Relaxed structures: In4AlP4Sb

A uniaxial stress strained In4AlP4Sb along [010]. Positive strain is tensile. Indices refer to the conventional cell of the ordered crystal (Imm2). The atoms and the rest of the lattice relaxed, so that the only stress is the imposed one.

In4AlP4Sb (Imm2), relaxed in r2SCAN+rVV10 (our DFT code):
{"group": "Imm2", "cell": {"a": 4.19, "b": 4.19, "c": 29.578}, "sites": [["Al", "2b", 0, 0.5, 0.5956], ["In", "2b", 0, 0.5, 0.0047], ["In", "2b", 0, 0.5, 0.1867], ["In", "2b", 0, 0.5, 0.406], ["In", "2b", 0, 0.5, 0.807], ["P", "2a", 0, 0, 0.1367], ["P", "2a", 0, 0, 0.3565], ["P", "2a", 0, 0, 0.5546], ["P", "2a", 0, 0, 0.9553], ["Sb", "2a", 0, 0, 0.7469]]}

In4AlP4Sb (Imm2), relaxed in LDA (CP2K):
{"group": "Imm2", "cell": {"a": 4.161, "b": 4.162, "c": 29.284}, "sites": [["Al", "2b", 0, 0.5, 0.5957], ["In", "2b", 0, 0.5, 0.0047], ["In", "2b", 0, 0.5, 0.1868], ["In", "2b", 0, 0.5, 0.4059], ["In", "2b", 0, 0.5, 0.8069], ["P", "2a", 0, 0, 0.1368], ["P", "2a", 0, 0, 0.3564], ["P", "2a", 0, 0, 0.5546], ["P", "2a", 0, 0, 0.9553], ["Sb", "2a", 0, 0, 0.7469]]}

In4AlP4Sb (Imm2), -0.75% uniaxial strain along [010], relaxed in HSE06 (our DFT code):
{"group": "Imm2", "cell": {"a": 4.166, "b": 4.198, "c": 29.82}, "sites": [["Al", "2a", 0, 0, 0.4042], ["In", "2a", 0, 0, 0.1929], ["In", "2a", 0, 0, 0.594], ["In", "2a", 0, 0, 0.813], ["In", "2a", 0, 0, 0.9953], ["P", "2b", 0, 0.5, 0.1437], ["P", "2b", 0, 0.5, 0.3631], ["P", "2b", 0, 0.5, 0.5449], ["P", "2b", 0, 0.5, 0.9457], ["Sb", "2b", 0, 0.5, 0.7532]]}

In4AlP4Sb (Imm2), -0.75% uniaxial strain along [010], relaxed in PBEsol (our DFT code):
{"group": "Imm2", "cell": {"a": 4.158, "b": 4.19, "c": 29.626}, "sites": [["Al", "2a", 0, 0, 0.4043], ["In", "2a", 0, 0, 0.1928], ["In", "2a", 0, 0, 0.5939], ["In", "2a", 0, 0, 0.8132], ["In", "2a", 0, 0, 0.9952], ["P", "2b", 0, 0.5, 0.1436], ["P", "2b", 0, 0.5, 0.3633], ["P", "2b", 0, 0.5, 0.5448], ["P", "2b", 0, 0.5, 0.9457], ["Sb", "2b", 0, 0.5, 0.7532]]}

In4AlP4Sb (Imm2), -0.75% uniaxial strain along [010], relaxed in r2SCAN (our DFT code):
{"group": "Imm2", "cell": {"a": 4.173, "b": 4.204, "c": 29.818}, "sites": [["Al", "2b", 0, 0.5, 0.4043], ["In", "2b", 0, 0.5, 0.1929], ["In", "2b", 0, 0.5, 0.5939], ["In", "2b", 0, 0.5, 0.8131], ["In", "2b", 0, 0.5, 0.9952], ["P", "2a", 0, 0, 0.1436], ["P", "2a", 0, 0, 0.3633], ["P", "2a", 0, 0, 0.5448], ["P", "2a", 0, 0, 0.9456], ["Sb", "2a", 0, 0, 0.7532]]}

In4AlP4Sb (Imm2), -0.75% uniaxial strain along [010], relaxed in r2SCAN+rVV10 (our DFT code):
{"group": "Imm2", "cell": {"a": 4.159, "b": 4.19, "c": 29.702}, "sites": [["Al", "2a", 0, 0, 0.4043], ["In", "2a", 0, 0, 0.1929], ["In", "2a", 0, 0, 0.5939], ["In", "2a", 0, 0, 0.8131], ["In", "2a", 0, 0, 0.9952], ["P", "2b", 0, 0.5, 0.1436], ["P", "2b", 0, 0.5, 0.3633], ["P", "2b", 0, 0.5, 0.5448], ["P", "2b", 0, 0.5, 0.9456], ["Sb", "2b", 0, 0.5, 0.7532]]}

In4AlP4Sb (Imm2), -0.75% uniaxial strain along [010], relaxed in LDA (CP2K):
{"group": "Imm2", "cell": {"a": 4.131, "b": 4.162, "c": 29.406}, "sites": [["Al", "2a", 0, 0, 0.4042], ["In", "2a", 0, 0, 0.193], ["In", "2a", 0, 0, 0.594], ["In", "2a", 0, 0, 0.8129], ["In", "2a", 0, 0, 0.9952], ["P", "2b", 0, 0.5, 0.1438], ["P", "2b", 0, 0.5, 0.3632], ["P", "2b", 0, 0.5, 0.5449], ["P", "2b", 0, 0.5, 0.9456], ["Sb", "2b", 0, 0.5, 0.7532]]}

In4AlP4Sb (Imm2), +0.75% uniaxial strain along [010], relaxed in HSE06 (our DFT code):
{"group": "Imm2", "cell": {"a": 4.197, "b": 4.229, "c": 29.584}, "sites": [["Al", "2a", 0, 0, 0.5955], ["In", "2a", 0, 0, 0.0046], ["In", "2a", 0, 0, 0.1866], ["In", "2a", 0, 0, 0.4059], ["In", "2a", 0, 0, 0.8068], ["P", "2b", 0, 0.5, 0.137], ["P", "2b", 0, 0.5, 0.3566], ["P", "2b", 0, 0.5, 0.5546], ["P", "2b", 0, 0.5, 0.9554], ["Sb", "2b", 0, 0.5, 0.747]]}

In4AlP4Sb (Imm2), +0.75% uniaxial strain along [010], relaxed in PBEsol (our DFT code):
{"group": "Imm2", "cell": {"a": 4.189, "b": 4.221, "c": 29.376}, "sites": [["Al", "2b", 0, 0.5, 0.5954], ["In", "2b", 0, 0.5, 0.0046], ["In", "2b", 0, 0.5, 0.1864], ["In", "2b", 0, 0.5, 0.406], ["In", "2b", 0, 0.5, 0.807], ["P", "2a", 0, 0, 0.1367], ["P", "2a", 0, 0, 0.3567], ["P", "2a", 0, 0, 0.5547], ["P", "2a", 0, 0, 0.9555], ["Sb", "2a", 0, 0, 0.7469]]}

In4AlP4Sb (Imm2), +0.75% uniaxial strain along [010], relaxed in r2SCAN (our DFT code):
{"group": "Imm2", "cell": {"a": 4.203, "b": 4.236, "c": 29.576}, "sites": [["Al", "2b", 0, 0.5, 0.5955], ["In", "2b", 0, 0.5, 0.0046], ["In", "2b", 0, 0.5, 0.1865], ["In", "2b", 0, 0.5, 0.4059], ["In", "2b", 0, 0.5, 0.8069], ["P", "2a", 0, 0, 0.1367], ["P", "2a", 0, 0, 0.3567], ["P", "2a", 0, 0, 0.5547], ["P", "2a", 0, 0, 0.9555], ["Sb", "2a", 0, 0, 0.747]]}

In4AlP4Sb (Imm2), +0.75% uniaxial strain along [010], relaxed in r2SCAN+rVV10 (our DFT code):
{"group": "Imm2", "cell": {"a": 4.19, "b": 4.222, "c": 29.452}, "sites": [["Al", "2b", 0, 0.5, 0.5955], ["In", "2b", 0, 0.5, 0.0046], ["In", "2b", 0, 0.5, 0.1865], ["In", "2b", 0, 0.5, 0.4059], ["In", "2b", 0, 0.5, 0.8069], ["P", "2a", 0, 0, 0.1367], ["P", "2a", 0, 0, 0.3567], ["P", "2a", 0, 0, 0.5547], ["P", "2a", 0, 0, 0.9555], ["Sb", "2a", 0, 0, 0.747]]}

In4AlP4Sb (Imm2), +0.75% uniaxial strain along [010], relaxed in LDA (CP2K):
{"group": "Imm2", "cell": {"a": 4.161, "b": 4.193, "c": 29.16}, "sites": [["Al", "2b", 0, 0.5, 0.5955], ["In", "2b", 0, 0.5, 0.0046], ["In", "2b", 0, 0.5, 0.1866], ["In", "2b", 0, 0.5, 0.4058], ["In", "2b", 0, 0.5, 0.8068], ["P", "2a", 0, 0, 0.1368], ["P", "2a", 0, 0, 0.3566], ["P", "2a", 0, 0, 0.5548], ["P", "2a", 0, 0, 0.9555], ["Sb", "2a", 0, 0, 0.747]]}

In4AlP4Sb (Imm2), +1.5% uniaxial strain along [010], relaxed in HSE06 (our DFT code):
{"group": "Imm2", "cell": {"a": 4.196, "b": 4.261, "c": 29.464}, "sites": [["Al", "2a", 0, 0, 0.5954], ["In", "2a", 0, 0, 0.0045], ["In", "2a", 0, 0, 0.1864], ["In", "2a", 0, 0, 0.4058], ["In", "2a", 0, 0, 0.8067], ["P", "2b", 0, 0.5, 0.137], ["P", "2b", 0, 0.5, 0.3567], ["P", "2b", 0, 0.5, 0.5548], ["P", "2b", 0, 0.5, 0.9556], ["Sb", "2b", 0, 0.5, 0.7471]]}

In4AlP4Sb (Imm2), +1.5% uniaxial strain along [010], relaxed in PBEsol (our DFT code):
{"group": "Imm2", "cell": {"a": 4.188, "b": 4.252, "c": 29.248}, "sites": [["Al", "2b", 0, 0.5, 0.5953], ["In", "2b", 0, 0.5, 0.0046], ["In", "2b", 0, 0.5, 0.1861], ["In", "2b", 0, 0.5, 0.4059], ["In", "2b", 0, 0.5, 0.8069], ["P", "2a", 0, 0, 0.1367], ["P", "2a", 0, 0, 0.3569], ["P", "2a", 0, 0, 0.5549], ["P", "2a", 0, 0, 0.9557], ["Sb", "2a", 0, 0, 0.747]]}

In4AlP4Sb (Imm2), +1.5% uniaxial strain along [010], relaxed in r2SCAN (our DFT code):
{"group": "Imm2", "cell": {"a": 4.203, "b": 4.267, "c": 29.453}, "sites": [["Al", "2b", 0, 0.5, 0.5953], ["In", "2b", 0, 0.5, 0.0045], ["In", "2b", 0, 0.5, 0.1863], ["In", "2b", 0, 0.5, 0.4059], ["In", "2b", 0, 0.5, 0.8068], ["P", "2a", 0, 0, 0.1367], ["P", "2a", 0, 0, 0.3569], ["P", "2a", 0, 0, 0.5549], ["P", "2a", 0, 0, 0.9557], ["Sb", "2a", 0, 0, 0.747]]}

In4AlP4Sb (Imm2), +1.5% uniaxial strain along [010], relaxed in BLYP (VASP):
{"group": "Imm2", "cell": {"a": 4.31, "b": 4.376, "c": 30.423}, "sites": [["Al", "2a", 0, 0, 0.5953], ["In", "2a", 0, 0, 0.0047], ["In", "2a", 0, 0, 0.1862], ["In", "2a", 0, 0, 0.406], ["In", "2a", 0, 0, 0.8067], ["P", "2b", 0, 0.5, 0.1364], ["P", "2b", 0, 0.5, 0.3568], ["P", "2b", 0, 0.5, 0.5551], ["P", "2b", 0, 0.5, 0.9558], ["Sb", "2b", 0, 0.5, 0.747]]}

In4AlP4Sb (Imm2), +1.5% uniaxial strain along [010], relaxed in r2SCAN+rVV10 (our DFT code):
{"group": "Imm2", "cell": {"a": 4.19, "b": 4.253, "c": 29.323}, "sites": [["Al", "2a", 0, 0, 0.5953], ["In", "2a", 0, 0, 0.0045], ["In", "2a", 0, 0, 0.1862], ["In", "2a", 0, 0, 0.4058], ["In", "2a", 0, 0, 0.8068], ["P", "2b", 0, 0.5, 0.1367], ["P", "2b", 0, 0.5, 0.3569], ["P", "2b", 0, 0.5, 0.5549], ["P", "2b", 0, 0.5, 0.9557], ["Sb", "2b", 0, 0.5, 0.7471]]}

In4AlP4Sb (Imm2), +1.5% uniaxial strain along [010], relaxed in LDA (CP2K):
{"group": "Imm2", "cell": {"a": 4.161, "b": 4.224, "c": 29.034}, "sites": [["Al", "2a", 0, 0, 0.5954], ["In", "2a", 0, 0, 0.0045], ["In", "2a", 0, 0, 0.1864], ["In", "2a", 0, 0, 0.4058], ["In", "2a", 0, 0, 0.8067], ["P", "2b", 0, 0.5, 0.1369], ["P", "2b", 0, 0.5, 0.3567], ["P", "2b", 0, 0.5, 0.555], ["P", "2b", 0, 0.5, 0.9556], ["Sb", "2b", 0, 0.5, 0.7471]]}

In4AlP4Sb (Imm2), +1.5% uniaxial strain along [010], other dimensions held, relaxed in HSE06 (our DFT code):
{"group": "Imm2", "cell": {"a": 4.197, "b": 4.261, "c": 29.703}, "sites": [["Al", "2a", 0, 0, 0.5955], ["In", "2a", 0, 0, 0.0044], ["In", "2a", 0, 0, 0.1866], ["In", "2a", 0, 0, 0.4057], ["In", "2a", 0, 0, 0.8067], ["P", "2b", 0, 0.5, 0.1371], ["P", "2b", 0, 0.5, 0.3567], ["P", "2b", 0, 0.5, 0.5547], ["P", "2b", 0, 0.5, 0.9555], ["Sb", "2b", 0, 0.5, 0.7471]]}

In4AlP4Sb (Imm2), +1.5% uniaxial strain along [010], other dimensions held, relaxed in PBEsol (our DFT code):
{"group": "Imm2", "cell": {"a": 4.189, "b": 4.252, "c": 29.502}, "sites": [["Al", "2a", 0, 0, 0.5954], ["In", "2a", 0, 0, 0.0045], ["In", "2a", 0, 0, 0.1863], ["In", "2a", 0, 0, 0.4058], ["In", "2a", 0, 0, 0.8068], ["P", "2b", 0, 0.5, 0.1369], ["P", "2b", 0, 0.5, 0.3568], ["P", "2b", 0, 0.5, 0.5547], ["P", "2b", 0, 0.5, 0.9556], ["Sb", "2b", 0, 0.5, 0.7471]]}

In4AlP4Sb (Imm2), +1.5% uniaxial strain along [010], other dimensions held, relaxed in r2SCAN (our DFT code):
{"group": "Imm2", "cell": {"a": 4.204, "b": 4.267, "c": 29.699}, "sites": [["Al", "2b", 0, 0.5, 0.5954], ["In", "2b", 0, 0.5, 0.0045], ["In", "2b", 0, 0.5, 0.1864], ["In", "2b", 0, 0.5, 0.4058], ["In", "2b", 0, 0.5, 0.8068], ["P", "2a", 0, 0, 0.1369], ["P", "2a", 0, 0, 0.3568], ["P", "2a", 0, 0, 0.5548], ["P", "2a", 0, 0, 0.9556], ["Sb", "2a", 0, 0, 0.7471]]}

In4AlP4Sb (Imm2), +1.5% uniaxial strain along [010], other dimensions held, relaxed in r2SCAN+rVV10 (our DFT code):
{"group": "Imm2", "cell": {"a": 4.19, "b": 4.253, "c": 29.577}, "sites": [["Al", "2b", 0, 0.5, 0.5954], ["In", "2b", 0, 0.5, 0.0044], ["In", "2b", 0, 0.5, 0.1864], ["In", "2b", 0, 0.5, 0.4058], ["In", "2b", 0, 0.5, 0.8068], ["P", "2a", 0, 0, 0.1369], ["P", "2a", 0, 0, 0.3568], ["P", "2a", 0, 0, 0.5548], ["P", "2a", 0, 0, 0.9556], ["Sb", "2a", 0, 0, 0.7471]]}

In4AlP4Sb (Imm2), +1.5% uniaxial strain along [010], other dimensions held, relaxed in LDA (CP2K):
{"group": "Imm2", "cell": {"a": 4.161, "b": 4.224, "c": 29.285}, "sites": [["Al", "2b", 0, 0.5, 0.5955], ["In", "2b", 0, 0.5, 0.0044], ["In", "2b", 0, 0.5, 0.1866], ["In", "2b", 0, 0.5, 0.4057], ["In", "2b", 0, 0.5, 0.8066], ["P", "2a", 0, 0, 0.137], ["P", "2a", 0, 0, 0.3567], ["P", "2a", 0, 0, 0.5548], ["P", "2a", 0, 0, 0.9555], ["Sb", "2a", 0, 0, 0.7471]]}
